Computed properties of ZrAg2Zn (Fm-3m)

ZrAg2Zn was derived from ZrCu2Zn (Fm-3m) by replacing Cu by Ag.

Method
VASP relaxed the cell in PBEsol, with PBE PAW potentials (Zn, Zr_sv, Ag), a 500 eV cutoff, Gaussian smearing of 0.1 eV. A copy was also relaxed with the machine-learned potential PET-OMAD-S and LDA (GPAW).

Computing times, on virtual CPUs of a shared Intel Xeon server
Method | k-points | One run
PBEsol (VASP) | 10×10×10 | not given
LDA (GPAW) | 10×10×10 | 70 s on 2 CPUs
r2SCAN+rVV10 (VASP) | 10×10×10 | not given
PET-OMAD-S | n/a | under 1 s on 1 CPU
One run is the wall time to compute the 4-atom cell from scratch, at fixed geometry with those k-points, plus any analysis of its bands, orbitals and charges, which differs between methods.

The thermal expansion is from quasi-harmonic theory to first order, for the perfect crystal. Against 85 measured crystals, PBEsol's mean coefficient was typically 8% off in insulators and 12% in metals, mostly too low, and one time in ten a quarter off or more. The phonons were computed in supercells, with k-meshes of their own and a smearing of 0.3 eV. The heat capacity is that of harmonic phonons and any free electrons at the static lattice, with the work of expansion. Against 97 measured crystals, PBEsol's heat capacity was typically 1.5% off, and one time in ten 5% or more.

Structure
The crystal is cubic (Fm-3m). Its primitive cell in POSCAR format:
ZrAg2Zn
1.0
0 3.2522 3.2522
3.2522 0 3.2522
3.2522 3.2522 0
Ag Zn Zr
2 1 1
Direct
0.75 0.75 0.75
0.25 0.25 0.25
0.5 0.5 0.5
0 0 0

Stability
At 0 K, PBEsol finds no imaginary vibration at the zone centre, though PET-OMAD-S finds it unstable, with imaginary vibration in a supercell of 32 atoms (down to 31i cm⁻¹).

Properties
Method | Formation energy (eV/atom) | Volume per atom (Å³) | Mean linear thermal expansion coefficient at 300 K (10⁻⁶/K) | Heat capacity at constant pressure at 300 K (J/(K·mol of atoms))
PBEsol | −0.121 | 17.20 | 13.6 | 25.0
PET-OMAD-S | n/a | 17.17 | n/a | n/a
LDA | −0.147 | 16.61 | n/a | n/a

It has no band gap in PBEsol.